TaRuNiSi3 (R3m)

TaRuNiSi3 was built from WRuNiSi3 (R3m; itself made from NiSi2 by substitution) by replacing W by Ta.

How was it computed?
VASP relaxed the cell in r2SCAN, with PBE PAW potentials (Si, Ni, Ru_pv, Ta_pv), a 500 eV cutoff, Gaussian smearing of 0.1 eV. A copy was also relaxed with the machine-learned potential PET-OMat-S.

Computing times, on virtual CPUs of a shared AMD EPYC server
Method | k-points | One run
r2SCAN (VASP) | 11×11×11 | not given
r2SCAN (GPAW) | 11×11×11 | 10 min on 8 CPUs
MN15-L (VASP) | 11×11×11 | not given
LAK (VASP) | 11×11×11 | not given
PET-OMat-S | n/a | under 1 s on 1 CPU
PBEsol+DMFT (w2dynamics) | 10×10×10 | not given
One run is the wall time to compute the 6-atom cell from scratch, at fixed geometry with those k-points, plus any analysis of its bands, orbitals and charges, which differs between methods. DMFT's k-points and times are for primitive cells, which can have fewer atoms, and one run covers its bands and all the iterations of its loop.

The properties listed below are for a state with no moment on Ni. The density of states is a broadened average over interpolated bands, and can be 20% or more from the value at the Fermi level itself.

What does the calculation predict?
Method | Formation energy (eV/atom) | Volume per atom (Å³) | Bulk modulus (GPa) | Density of states at E_F (states/eV per atom)
r2SCAN | −0.360 | 15.07 | n/a | 0.36
PET-OMat-S | −0.353 | 15.30 | 171 | n/a

It has no band gap in r2SCAN. Dynamical mean-field theory (PBEsol+DMFT in w2dynamics; U = 8.5 eV and J = 0.93 eV on Ni d; U = 4.7 eV and J = 0.62 eV on Ru d) describes the paramagnet at 600 K. Such results depend on U and J. The paramagnet is a Fermi liquid. It has a mass enhancement of 1.1 and no large unscreened d moment.

What is known of its stability?
At 0 K, PET-OMat-S finds no imaginary vibration in a supercell of 24 atoms.

Where are the atoms?
data_TaRuNiSi3
_symmetry_space_group_name_H-M 'R3m'
_symmetry_Int_Tables_number 160
_cell_length_a 3.934
_cell_length_b 3.934
_cell_length_c 20.234
_cell_angle_alpha 90
_cell_angle_beta 90
_cell_angle_gamma 120
loop_
_atom_site_label
_atom_site_fract_x
_atom_site_fract_y
_atom_site_fract_z
Si1 0 0 0.377
Si2 0 0 0.8753
Si3 0 0 0.6205
Ni1 0 0 0.5026
Ru1 0 0 0.9992
Ta1 0 0 0.1254